Relaxed structures: InGaAl2N4

One point defect at a time was put into InGaAl2N4: N vacancy (site 3 of 4); In-on-Ga antisite. The perfect cell has 32 atoms. Its lattice was held, and the atoms relaxed.

InGaAl2N4 (Pm), relaxed in PBEsol (VASP):
{"group": "Pm", "cell": {"a": 5.241, "b": 3.22, "c": 5.61, "beta": 90.35}, "sites": [["Al", "1a", 0.5045, 0, 0.6658], ["Al", "1a", 0.9987, 0, 0.3396], ["Ga", "1b", 0.0012, 0.5, 0.8254], ["In", "1b", 0.5002, 0.5, 0.1663], ["N", "1a", 0.137, 0, 0.6608], ["N", "1a", 0.6439, 0, 0.3638], ["N", "1b", 0.089, 0.5, 0.171], ["N", "1b", 0.6256, 0.5, 0.8074]]}

A neutral N vacancy (site 3 of 4) in InGaAl2N4 (Pm), 32-atom cell, spin-polarized, relaxed in PBEsol (VASP):
31
Lattice="0 -5.5938 -5.2243 0 -5.6257 5.2584 -6.4409 0.0159 -5.2414" pbc="T T T"
In -4.824 -4.655 -7.84
N -4.835 -6.67 -7.181
Ga -4.859 -6.596 -5.197
Ga -1.614 -6.578 -5.203
Al -3.215 -3.682 -5.241
N -4.832 -4.629 -4.78
N -1.61 -4.633 -4.76
N -4.831 -10.242 -4.743
N -3.213 -7.503 -4.493
Al -3.218 -7.475 -2.574
Al 0 -7.471 -2.577
In -4.824 -4.658 -2.629
In -1.617 -4.671 -2.599
Al -3.223 -1.865 -2.591
N -1.614 -1.061 -1.959
N -4.827 -6.671 -1.942
N -1.606 -6.686 -1.94
N -3.222 -3.558 -1.855
N 0 -3.555 -1.876
N -3.218 -9.167 -1.838
N 0 -9.169 -1.842
Al 0 -9.387 -0.011
Ga -4.827 -6.593 0.038
Ga -1.582 -6.612 0.044
Al -3.226 -3.698 0
Al 0 -3.701 -0.002
N -1.609 -4.645 0.461
N -3.228 -7.519 0.748
N 0 -1.907 0.72
In -1.617 -4.674 2.612
Al 0 -7.467 2.734

A neutral In-on-Ga antisite in InGaAl2N4 (Pm), 32-atom cell, relaxed in PBEsol (VASP):
32
Lattice="0 -5.5938 -5.2243 0 -5.6257 5.2584 -6.4409 0.0159 -5.2414" pbc="T T T"
Al -6.43 -7.457 -7.856
In -4.831 -4.655 -7.847
N -4.843 -6.662 -7.174
N -6.424 -9.136 -7.074
Al -6.406 -9.323 -5.22
Ga -4.821 -6.58 -5.215
Ga -1.61 -6.575 -5.22
Al -6.437 -3.667 -5.227
Al -3.255 -3.713 -5.237
N -4.852 -4.658 -4.757
N -1.61 -4.627 -4.797
N -4.809 -10.268 -4.74
N -3.223 -7.482 -4.527
N -3.342 -1.974 -4.458
N -6.439 -1.872 -4.544
N -6.319 -7.584 -4.441
Al -3.232 -7.473 -2.615
In -4.83 -4.671 -2.606
In -1.61 -4.637 -2.646
Al -3.245 -1.881 -2.563
Al -6.416 -7.49 -2.546
N -1.61 -6.674 -2.094
N -1.61 -1.078 -1.981
N -4.818 -6.678 -1.933
N -3.238 -9.152 -1.832
N -3.221 -3.578 -1.842
N 0 -3.578 -1.842
Ga -4.841 -6.596 0.026
In -1.61 -6.597 0.039
Al -3.224 -3.683 0.014
N -1.61 -4.516 0.545
In -1.61 -4.66 2.685
